Relaxed structures: SiMo4Ge7

Biaxial strain was applied to SiMo4Ge7 in the (001) plane. Positive strain is tensile. Indices refer to the conventional cell of the ordered crystal (Pm). The atoms and the rest of the lattice relaxed, so that the only stress is the imposed one.

SiMo4Ge7 (Pm), relaxed in PBE (VASP):
{"group": "Pm", "cell": {"a": 6.37, "b": 3.469, "c": 8.609, "beta": 90.11}, "sites": [["Ge", "1a", 0.3623, 0, 0.541], ["Ge", "1a", 0.4336, 0, 0.1301], ["Ge", "1a", 0.8714, 0, 0.961], ["Ge", "1a", 0.9385, 0, 0.3657], ["Ge", "1b", 0.0593, 0.5, 0.6343], ["Ge", "1b", 0.5627, 0.5, 0.8697], ["Ge", "1b", 0.6356, 0.5, 0.458], ["Mo", "1a", 0.2479, 0, 0.8323], ["Mo", "1a", 0.7482, 0, 0.672], ["Mo", "1b", 0.2489, 0.5, 0.3257], ["Mo", "1b", 0.754, 0.5, 0.1699], ["Si", "1b", 0.1377, 0.5, 0.0402]]}

SiMo4Ge7 (Pm), relaxed in r2SCAN (VASP):
{"group": "Pm", "cell": {"a": 6.318, "b": 3.452, "c": 8.548, "beta": 90.07}, "sites": [["Ge", "1a", 0.3634, 0, 0.5403], ["Ge", "1a", 0.4316, 0, 0.1293], ["Ge", "1a", 0.8718, 0, 0.9616], ["Ge", "1a", 0.9363, 0, 0.3671], ["Ge", "1b", 0.0614, 0.5, 0.6326], ["Ge", "1b", 0.5645, 0.5, 0.8708], ["Ge", "1b", 0.6349, 0.5, 0.4589], ["Mo", "1a", 0.2487, 0, 0.8318], ["Mo", "1a", 0.7491, 0, 0.6719], ["Mo", "1b", 0.2482, 0.5, 0.3262], ["Mo", "1b", 0.753, 0.5, 0.17], ["Si", "1b", 0.1372, 0.5, 0.0396]]}

SiMo4Ge7 (Pm), relaxed in rev-vdW-DF2 (CP2K):
{"group": "Pm", "cell": {"a": 6.401, "b": 3.485, "c": 8.634, "beta": 90.12}, "sites": [["Ge", "1a", 0.3626, 0, 0.5411], ["Ge", "1a", 0.4341, 0, 0.1316], ["Ge", "1a", 0.8717, 0, 0.961], ["Ge", "1a", 0.9392, 0, 0.3639], ["Ge", "1b", 0.0586, 0.5, 0.6361], ["Ge", "1b", 0.5621, 0.5, 0.8681], ["Ge", "1b", 0.6353, 0.5, 0.4579], ["Mo", "1a", 0.248, 0, 0.8328], ["Mo", "1a", 0.7482, 0, 0.6718], ["Mo", "1b", 0.2489, 0.5, 0.3258], ["Mo", "1b", 0.7539, 0.5, 0.1695], ["Si", "1b", 0.1373, 0.5, 0.0404]]}

SiMo4Ge7 (Pm), -0.5% biaxial strain in the (001) plane, relaxed in PBEsol (Quantum ESPRESSO):
{"group": "Pm", "cell": {"a": 6.248, "b": 3.404, "c": 8.535, "beta": 90.08}, "sites": [["Ge", "1a", 0.3627, 0, 0.5411], ["Ge", "1a", 0.433, 0, 0.1295], ["Ge", "1a", 0.8707, 0, 0.9607], ["Ge", "1a", 0.9373, 0, 0.367], ["Ge", "1b", 0.0606, 0.5, 0.6332], ["Ge", "1b", 0.5636, 0.5, 0.8703], ["Ge", "1b", 0.6355, 0.5, 0.4581], ["Mo", "1a", 0.2481, 0, 0.8312], ["Mo", "1a", 0.7481, 0, 0.6724], ["Mo", "1b", 0.2492, 0.5, 0.3257], ["Mo", "1b", 0.7535, 0.5, 0.1705], ["Si", "1b", 0.1377, 0.5, 0.0403]]}

SiMo4Ge7 (Pm), -0.5% biaxial strain in the (001) plane, relaxed in PBE (VASP):
{"group": "Pm", "cell": {"a": 6.339, "b": 3.452, "c": 8.631, "beta": 90.11}, "sites": [["Ge", "1a", 0.362, 0, 0.5412], ["Ge", "1a", 0.4336, 0, 0.13], ["Ge", "1a", 0.8709, 0, 0.9608], ["Ge", "1a", 0.9384, 0, 0.3657], ["Ge", "1b", 0.0593, 0.5, 0.6344], ["Ge", "1b", 0.5628, 0.5, 0.8697], ["Ge", "1b", 0.6359, 0.5, 0.4578], ["Mo", "1a", 0.2477, 0, 0.8322], ["Mo", "1a", 0.7478, 0, 0.6722], ["Mo", "1b", 0.2493, 0.5, 0.3255], ["Mo", "1b", 0.7542, 0.5, 0.17], ["Si", "1b", 0.1379, 0.5, 0.0404]]}

SiMo4Ge7 (Pm), -0.5% biaxial strain in the (001) plane, relaxed in r2SCAN (VASP):
{"group": "Pm", "cell": {"a": 6.288, "b": 3.434, "c": 8.569, "beta": 90.07}, "sites": [["Ge", "1a", 0.363, 0, 0.5405], ["Ge", "1a", 0.4316, 0, 0.1293], ["Ge", "1a", 0.8714, 0, 0.9613], ["Ge", "1a", 0.9363, 0, 0.3671], ["Ge", "1b", 0.0615, 0.5, 0.6327], ["Ge", "1b", 0.5646, 0.5, 0.8708], ["Ge", "1b", 0.6352, 0.5, 0.4586], ["Mo", "1a", 0.2485, 0, 0.8317], ["Mo", "1a", 0.7487, 0, 0.672], ["Mo", "1b", 0.2486, 0.5, 0.326], ["Mo", "1b", 0.7532, 0.5, 0.1701], ["Si", "1b", 0.1375, 0.5, 0.0398]]}

SiMo4Ge7 (Pm), -0.5% biaxial strain in the (001) plane, relaxed in rev-vdW-DF2 (CP2K):
{"group": "Pm", "cell": {"a": 6.37, "b": 3.467, "c": 8.656, "beta": 90.12}, "sites": [["Ge", "1a", 0.3622, 0, 0.5413], ["Ge", "1a", 0.434, 0, 0.1315], ["Ge", "1a", 0.8713, 0, 0.9608], ["Ge", "1a", 0.9391, 0, 0.3638], ["Ge", "1b", 0.0588, 0.5, 0.6363], ["Ge", "1b", 0.5622, 0.5, 0.8681], ["Ge", "1b", 0.6357, 0.5, 0.4577], ["Mo", "1a", 0.2478, 0, 0.8327], ["Mo", "1a", 0.7479, 0, 0.672], ["Mo", "1b", 0.2493, 0.5, 0.3255], ["Mo", "1b", 0.7541, 0.5, 0.1697], ["Si", "1b", 0.1376, 0.5, 0.0406]]}

SiMo4Ge7 (Pm), +0.5% biaxial strain in the (001) plane, relaxed in PBEsol (Quantum ESPRESSO):
{"group": "Pm", "cell": {"a": 6.31, "b": 3.438, "c": 8.49, "beta": 90.08}, "sites": [["Ge", "1a", 0.3635, 0, 0.5406], ["Ge", "1a", 0.4332, 0, 0.1297], ["Ge", "1a", 0.8715, 0, 0.9611], ["Ge", "1a", 0.9374, 0, 0.367], ["Ge", "1b", 0.0604, 0.5, 0.633], ["Ge", "1b", 0.5633, 0.5, 0.8703], ["Ge", "1b", 0.6348, 0.5, 0.4586], ["Mo", "1a", 0.2484, 0, 0.8315], ["Mo", "1a", 0.7487, 0, 0.6721], ["Mo", "1b", 0.2485, 0.5, 0.3261], ["Mo", "1b", 0.7531, 0.5, 0.1702], ["Si", "1b", 0.1371, 0.5, 0.0399]]}

SiMo4Ge7 (Pm), +0.5% biaxial strain in the (001) plane, relaxed in PBE (VASP):
{"group": "Pm", "cell": {"a": 6.402, "b": 3.487, "c": 8.586, "beta": 90.1}, "sites": [["Ge", "1a", 0.3627, 0, 0.5408], ["Ge", "1a", 0.4336, 0, 0.1302], ["Ge", "1a", 0.8718, 0, 0.9612], ["Ge", "1a", 0.9385, 0, 0.3658], ["Ge", "1b", 0.0591, 0.5, 0.6341], ["Ge", "1b", 0.5627, 0.5, 0.8698], ["Ge", "1b", 0.6353, 0.5, 0.4583], ["Mo", "1a", 0.2482, 0, 0.8324], ["Mo", "1a", 0.7485, 0, 0.6718], ["Mo", "1b", 0.2486, 0.5, 0.3259], ["Mo", "1b", 0.7537, 0.5, 0.1697], ["Si", "1b", 0.1374, 0.5, 0.04]]}

SiMo4Ge7 (Pm), +0.5% biaxial strain in the (001) plane, relaxed in r2SCAN (VASP):
{"group": "Pm", "cell": {"a": 6.351, "b": 3.469, "c": 8.526, "beta": 90.07}, "sites": [["Ge", "1a", 0.3638, 0, 0.5401], ["Ge", "1a", 0.4317, 0, 0.1294], ["Ge", "1a", 0.8722, 0, 0.9617], ["Ge", "1a", 0.9364, 0, 0.3672], ["Ge", "1b", 0.0612, 0.5, 0.6325], ["Ge", "1b", 0.5644, 0.5, 0.8709], ["Ge", "1b", 0.6346, 0.5, 0.459], ["Mo", "1a", 0.2489, 0, 0.832], ["Mo", "1a", 0.7493, 0, 0.6717], ["Mo", "1b", 0.2479, 0.5, 0.3264], ["Mo", "1b", 0.7528, 0.5, 0.1698], ["Si", "1b", 0.1369, 0.5, 0.0394]]}

SiMo4Ge7 (Pm), +0.5% biaxial strain in the (001) plane, relaxed in rev-vdW-DF2 (CP2K):
{"group": "Pm", "cell": {"a": 6.434, "b": 3.502, "c": 8.611, "beta": 90.11}, "sites": [["Ge", "1a", 0.363, 0, 0.5409], ["Ge", "1a", 0.4342, 0, 0.1317], ["Ge", "1a", 0.8722, 0, 0.9611], ["Ge", "1a", 0.9393, 0, 0.3639], ["Ge", "1b", 0.0585, 0.5, 0.636], ["Ge", "1b", 0.562, 0.5, 0.8681], ["Ge", "1b", 0.635, 0.5, 0.4581], ["Mo", "1a", 0.2482, 0, 0.8329], ["Mo", "1a", 0.7485, 0, 0.6716], ["Mo", "1b", 0.2485, 0.5, 0.326], ["Mo", "1b", 0.7536, 0.5, 0.1694], ["Si", "1b", 0.1371, 0.5, 0.0402]]}

SiMo4Ge7 (Pm), +1% biaxial strain in the (001) plane, relaxed in PBEsol (Quantum ESPRESSO):
{"group": "Pm", "cell": {"a": 6.342, "b": 3.456, "c": 8.469, "beta": 90.07}, "sites": [["Ge", "1a", 0.3639, 0, 0.5404], ["Ge", "1a", 0.4333, 0, 0.1298], ["Ge", "1a", 0.872, 0, 0.9612], ["Ge", "1a", 0.9375, 0, 0.367], ["Ge", "1b", 0.0602, 0.5, 0.6329], ["Ge", "1b", 0.5632, 0.5, 0.8703], ["Ge", "1b", 0.6344, 0.5, 0.4588], ["Mo", "1a", 0.2486, 0, 0.8316], ["Mo", "1a", 0.749, 0, 0.6719], ["Mo", "1b", 0.2482, 0.5, 0.3263], ["Mo", "1b", 0.7529, 0.5, 0.17], ["Si", "1b", 0.1368, 0.5, 0.0397]]}

SiMo4Ge7 (Pm), +1% biaxial strain in the (001) plane, relaxed in PBE (VASP):
{"group": "Pm", "cell": {"a": 6.434, "b": 3.504, "c": 8.564, "beta": 90.1}, "sites": [["Ge", "1a", 0.363, 0, 0.5406], ["Ge", "1a", 0.4337, 0, 0.1303], ["Ge", "1a", 0.8722, 0, 0.9614], ["Ge", "1a", 0.9386, 0, 0.3658], ["Ge", "1b", 0.0591, 0.5, 0.634], ["Ge", "1b", 0.5625, 0.5, 0.8698], ["Ge", "1b", 0.6349, 0.5, 0.4585], ["Mo", "1a", 0.2483, 0, 0.8326], ["Mo", "1a", 0.7488, 0, 0.6716], ["Mo", "1b", 0.2482, 0.5, 0.3261], ["Mo", "1b", 0.7535, 0.5, 0.1696], ["Si", "1b", 0.1371, 0.5, 0.0398]]}

SiMo4Ge7 (Pm), +1% biaxial strain in the (001) plane, relaxed in r2SCAN (VASP):
{"group": "Pm", "cell": {"a": 6.383, "b": 3.486, "c": 8.505, "beta": 90.07}, "sites": [["Ge", "1a", 0.3641, 0, 0.5398], ["Ge", "1a", 0.4317, 0, 0.1295], ["Ge", "1a", 0.8727, 0, 0.9619], ["Ge", "1a", 0.9365, 0, 0.3672], ["Ge", "1b", 0.061, 0.5, 0.6324], ["Ge", "1b", 0.5643, 0.5, 0.8709], ["Ge", "1b", 0.6342, 0.5, 0.4592], ["Mo", "1a", 0.2491, 0, 0.8321], ["Mo", "1a", 0.7495, 0, 0.6715], ["Mo", "1b", 0.2476, 0.5, 0.3266], ["Mo", "1b", 0.7527, 0.5, 0.1697], ["Si", "1b", 0.1366, 0.5, 0.0392]]}

SiMo4Ge7 (Pm), +1% biaxial strain in the (001) plane, relaxed in rev-vdW-DF2 (CP2K):
{"group": "Pm", "cell": {"a": 6.466, "b": 3.52, "c": 8.589, "beta": 90.11}, "sites": [["Ge", "1a", 0.3633, 0, 0.5407], ["Ge", "1a", 0.4342, 0, 0.1318], ["Ge", "1a", 0.8725, 0, 0.9613], ["Ge", "1a", 0.9394, 0, 0.364], ["Ge", "1b", 0.0584, 0.5, 0.6359], ["Ge", "1b", 0.5618, 0.5, 0.8681], ["Ge", "1b", 0.6347, 0.5, 0.4583], ["Mo", "1a", 0.2483, 0, 0.8331], ["Mo", "1a", 0.7489, 0, 0.6714], ["Mo", "1b", 0.2482, 0.5, 0.3262], ["Mo", "1b", 0.7534, 0.5, 0.1692], ["Si", "1b", 0.1368, 0.5, 0.04]]}

SiMo4Ge7 (Pm), +1% biaxial strain in the (001) plane, other dimensions held, relaxed in PBEsol (Quantum ESPRESSO):
{"group": "Pm", "cell": {"a": 6.342, "b": 3.456, "c": 8.512, "beta": 90.08}, "sites": [["Ge", "1a", 0.3636, 0, 0.5406], ["Ge", "1a", 0.4332, 0, 0.1298], ["Ge", "1a", 0.8716, 0, 0.9611], ["Ge", "1a", 0.9376, 0, 0.3667], ["Ge", "1b", 0.0602, 0.5, 0.6332], ["Ge", "1b", 0.5632, 0.5, 0.8701], ["Ge", "1b", 0.6348, 0.5, 0.4586], ["Mo", "1a", 0.2484, 0, 0.8317], ["Mo", "1a", 0.7488, 0, 0.6719], ["Mo", "1b", 0.2485, 0.5, 0.3263], ["Mo", "1b", 0.7531, 0.5, 0.17], ["Si", "1b", 0.137, 0.5, 0.0399]]}

SiMo4Ge7 (Pm), +1% biaxial strain in the (001) plane, other dimensions held, relaxed in PBE (VASP):
{"group": "Pm", "cell": {"a": 6.434, "b": 3.504, "c": 8.608, "beta": 90.11}, "sites": [["Ge", "1a", 0.3628, 0, 0.5407], ["Ge", "1a", 0.4336, 0, 0.1304], ["Ge", "1a", 0.8719, 0, 0.9613], ["Ge", "1a", 0.9387, 0, 0.3655], ["Ge", "1b", 0.059, 0.5, 0.6343], ["Ge", "1b", 0.5626, 0.5, 0.8696], ["Ge", "1b", 0.6352, 0.5, 0.4583], ["Mo", "1a", 0.2481, 0, 0.8327], ["Mo", "1a", 0.7486, 0, 0.6716], ["Mo", "1b", 0.2485, 0.5, 0.3261], ["Mo", "1b", 0.7538, 0.5, 0.1696], ["Si", "1b", 0.1373, 0.5, 0.04]]}

SiMo4Ge7 (Pm), +1% biaxial strain in the (001) plane, other dimensions held, relaxed in r2SCAN (VASP):
{"group": "Pm", "cell": {"a": 6.383, "b": 3.486, "c": 8.547, "beta": 90.07}, "sites": [["Ge", "1a", 0.3639, 0, 0.54], ["Ge", "1a", 0.4316, 0, 0.1296], ["Ge", "1a", 0.8724, 0, 0.9617], ["Ge", "1a", 0.9365, 0, 0.3669], ["Ge", "1b", 0.0611, 0.5, 0.6327], ["Ge", "1b", 0.5644, 0.5, 0.8707], ["Ge", "1b", 0.6345, 0.5, 0.4591], ["Mo", "1a", 0.2489, 0, 0.8322], ["Mo", "1a", 0.7493, 0, 0.6715], ["Mo", "1b", 0.2478, 0.5, 0.3266], ["Mo", "1b", 0.7529, 0.5, 0.1696], ["Si", "1b", 0.1368, 0.5, 0.0393]]}

SiMo4Ge7 (Pm), +1% biaxial strain in the (001) plane, other dimensions held, relaxed in rev-vdW-DF2 (CP2K):
{"group": "Pm", "cell": {"a": 6.466, "b": 3.52, "c": 8.633, "beta": 90.12}, "sites": [["Ge", "1a", 0.363, 0, 0.5409], ["Ge", "1a", 0.4342, 0, 0.1319], ["Ge", "1a", 0.8722, 0, 0.9612], ["Ge", "1a", 0.9396, 0, 0.3636], ["Ge", "1b", 0.0583, 0.5, 0.6363], ["Ge", "1b", 0.5618, 0.5, 0.8679], ["Ge", "1b", 0.635, 0.5, 0.4582], ["Mo", "1a", 0.2481, 0, 0.8332], ["Mo", "1a", 0.7487, 0, 0.6715], ["Mo", "1b", 0.2485, 0.5, 0.3261], ["Mo", "1b", 0.7537, 0.5, 0.1692], ["Si", "1b", 0.1369, 0.5, 0.0402]]}
